Relaxed structures: GaAl3N4

In GaAl3N4, one N atom in 16 (site 4 of 4) was replaced by O or As. All runs used one cell of 32 atoms, in which the atoms and the lattice relaxed.

GaAl3N4 (Cc), relaxed in r2SCAN+D3(BJ)-ATM:
{"group": "Cc", "cell": {"a": 10.76, "b": 6.21, "c": 5.38, "beta": 109.5}, "sites": [["Al", "4a", 0.1252, 0.1238, 0.5001], ["Al", "4a", 0.374, 0.1247, 0.998], ["Al", "4a", 0.3756, 0.3749, 0.502], ["Ga", "4a", 0.1251, 0.3734, 0], ["N", "4a", 0.0595, 0.3695, 0.6174], ["N", "4a", 0.0616, 0.1188, 0.1297], ["N", "4a", 0.3121, 0.125, 0.6239], ["N", "4a", 0.3169, 0.3747, 0.129]]}

O substituting for N (site 4 of 4) in GaAl3N4 (Cc), 1 in 16, relaxed in r2SCAN:
32
Lattice="-0.0007 -6.2257 -0.0005 5.413 3.1134 0.0108 1.8244 3.1138 10.1769" pbc="T T T"
N 0.422 -2.289 0.601
N 3.15 -0.777 0.643
N 0.418 -5.494 0.663
O 3.321 -3.892 0.713
Al 3.166 -0.776 2.548
Ga 0.468 -2.331 2.551
Al 0.468 0.777 2.551
Al 3.191 2.334 2.611
N 2.312 -2.337 3.192
N 4.952 -0.813 3.151
N 2.271 0.785 3.167
N 4.966 2.373 3.214
Al 2.271 -2.334 5.104
Ga 4.973 -0.788 5.101
Al 2.26 0.777 5.084
Al 4.976 2.343 5.101
N 1.402 -3.892 5.741
N 1.357 -0.778 5.713
N 4.049 0.814 5.69
N 4.049 -2.373 5.754
Ga 4.063 0.791 7.632
Al 1.369 2.335 7.636
Al 6.754 2.337 7.622
Al 4.066 3.884 7.636
N 3.132 -0.811 8.213
N 5.903 0.772 8.303
N 3.144 2.375 8.293
N 5.863 3.9 8.278
Ga 3.077 -0.789 10.133
Al 5.901 0.811 10.182
Al 3.181 2.345 10.169
Al 5.89 3.86 10.161

O substituting for N (site 4 of 4) in GaAl3N4 (Cc), 1 in 16, relaxed in PBEsol:
32
Lattice="-0.0005 -6.2341 -0.0006 5.4158 3.1175 0.0077 1.8194 3.1181 10.1884" pbc="T T T"
N 0.426 -2.294 0.606
N 3.152 -0.778 0.643
N 0.423 -5.498 0.663
O 3.293 -3.897 0.699
Al 3.164 -0.777 2.55
Ga 0.464 -2.332 2.556
Al 0.466 0.777 2.555
Al 3.186 2.337 2.613
N 2.307 -2.339 3.195
N 4.953 -0.812 3.155
N 2.269 0.785 3.17
N 4.965 2.374 3.212
Al 2.269 -2.338 5.108
Ga 4.974 -0.79 5.105
Al 2.259 0.778 5.089
Al 4.976 2.346 5.104
N 1.399 -3.898 5.747
N 1.357 -0.779 5.721
N 4.051 0.812 5.696
N 4.05 -2.375 5.757
Ga 4.065 0.793 7.638
Al 1.366 2.338 7.643
Al 6.757 2.34 7.63
Al 4.068 3.889 7.642
N 3.138 -0.81 8.228
N 5.903 0.773 8.308
N 3.144 2.376 8.301
N 5.865 3.904 8.285
Ga 3.068 -0.789 10.144
Al 5.899 0.815 10.189
Al 3.178 2.348 10.181
Al 5.889 3.862 10.168

O substituting for N (site 4 of 4) in GaAl3N4 (Cc), 1 in 16, relaxed in r2SCAN+D3(BJ)-ATM:
32
Lattice="-0.0007 -6.2119 -0.0005 5.4001 3.1065 0.0105 1.8196 3.107 10.1542" pbc="T T T"
N 0.421 -2.284 0.6
N 3.142 -0.776 0.642
N 0.418 -5.481 0.662
O 3.309 -3.883 0.71
Ga 0.466 -2.325 2.546
Al 3.158 -0.774 2.542
Al 0.467 0.775 2.545
Al 3.183 2.329 2.606
N 4.94 -0.811 3.144
N 2.306 -2.332 3.185
N 2.265 0.783 3.159
N 4.954 2.368 3.206
Al 2.265 -2.329 5.092
Ga 4.961 -0.787 5.09
Al 2.255 0.775 5.073
Al 4.964 2.338 5.089
N 1.399 -3.883 5.728
N 4.039 -2.368 5.741
N 1.353 -0.776 5.7
N 4.039 0.812 5.676
Ga 4.053 0.79 7.615
Al 1.365 2.329 7.618
Al 6.738 2.332 7.605
Al 4.056 3.875 7.619
N 3.125 -0.809 8.195
N 5.889 0.77 8.285
N 3.136 2.37 8.275
N 5.849 3.891 8.26
Ga 3.07 -0.787 10.111
Al 3.173 2.34 10.147
Al 5.876 3.851 10.138
Al 5.886 0.81 10.159

As substituting for N (site 4 of 4) in GaAl3N4 (Cc), 1 in 16, relaxed in r2SCAN:
32
Lattice="-0.0009 -6.3408 0.0002 5.4813 3.1711 -0.0061 1.8162 3.1703 10.3573" pbc="T T T"
N 0.431 -2.33 0.592
N 3.205 -0.794 0.616
N 0.431 -5.601 0.661
As 3.2 -3.966 0.728
Al 3.189 -0.791 2.58
Ga 5.928 0.804 2.58
Al 5.93 3.955 2.588
Al 3.18 2.377 2.963
N 5.002 -0.824 3.188
N 2.292 -2.33 3.345
N 2.25 0.751 3.32
N 5.039 2.418 3.337
Al 2.267 -2.354 5.231
Ga 5.019 -0.801 5.167
Al 2.258 0.766 5.211
Al 5.043 2.385 5.214
N 1.406 -3.965 5.849
N 4.087 -2.416 5.847
N 1.359 -0.793 5.82
N 4.086 0.828 5.787
Al 1.363 -0.789 7.673
Ga 4.108 0.806 7.756
Al 1.377 2.378 7.766
Al 4.11 3.953 7.751
N 3.143 -0.827 8.283
N 5.999 0.829 8.347
N 5.955 3.93 8.322
N 3.178 2.418 8.43
Ga 2.993 -0.806 10.234
Al 6.038 0.968 10.241
Al 6.023 3.783 10.216
Al 3.195 2.384 10.343

As substituting for N (site 4 of 4) in GaAl3N4 (Cc), 1 in 16, relaxed in PBEsol:
32
Lattice="-0.0003 -6.3463 0.0009 5.486 3.1734 -0.0071 1.8162 3.1718 10.3684" pbc="T T T"
N 0.434 -2.332 0.596
N 3.206 -0.795 0.617
N 0.433 -5.607 0.661
As 3.204 -3.97 0.738
Al 3.191 -0.792 2.579
Ga 5.933 0.804 2.581
Al 5.934 3.958 2.588
Al 3.181 2.378 2.979
N 5.007 -0.824 3.191
N 2.29 -2.33 3.347
N 2.25 0.748 3.324
N 5.047 2.417 3.339
Al 2.267 -2.356 5.237
Ga 5.023 -0.803 5.169
Al 2.258 0.765 5.217
Al 5.047 2.386 5.22
N 1.359 -0.794 5.827
N 4.09 0.826 5.794
N 1.405 -3.969 5.853
N 4.091 -2.417 5.851
Al 1.364 -0.791 7.683
Ga 4.111 0.806 7.763
Al 1.376 2.379 7.774
Al 4.113 3.956 7.759
N 3.148 -0.826 8.293
N 5.959 3.933 8.329
N 6.001 0.827 8.353
N 3.181 2.418 8.437
Ga 2.992 -0.808 10.243
Al 6.042 0.968 10.248
Al 6.028 3.784 10.224
Al 3.198 2.385 10.353

As substituting for N (site 4 of 4) in GaAl3N4 (Cc), 1 in 16, relaxed in r2SCAN+D3(BJ)-ATM:
32
Lattice="-0.0009 -6.3259 0.0003 5.4686 3.1637 -0.0061 1.8119 3.1627 10.3332" pbc="T T T"
N 0.43 -2.324 0.591
N 3.197 -0.792 0.615
N 0.43 -5.589 0.66
As 3.192 -3.956 0.727
Al 3.181 -0.789 2.573
Ga 5.915 0.802 2.574
Al 5.916 3.946 2.582
Al 3.172 2.371 2.958
N 4.99 -0.822 3.18
N 2.286 -2.324 3.337
N 2.244 0.749 3.313
N 5.028 2.412 3.329
Al 2.262 -2.348 5.219
Ga 5.007 -0.799 5.154
Al 2.252 0.764 5.199
Al 5.031 2.379 5.202
N 1.403 -3.956 5.835
N 4.077 -2.41 5.833
N 1.356 -0.791 5.806
N 4.077 0.826 5.774
Al 1.36 -0.787 7.656
Ga 4.099 0.804 7.738
Al 1.373 2.373 7.748
Al 4.1 3.944 7.733
N 3.136 -0.825 8.263
N 5.985 0.827 8.328
N 5.941 3.921 8.303
N 3.171 2.413 8.411
Ga 2.985 -0.805 10.209
Al 6.024 0.966 10.217
Al 6.009 3.774 10.192
Al 3.188 2.379 10.319
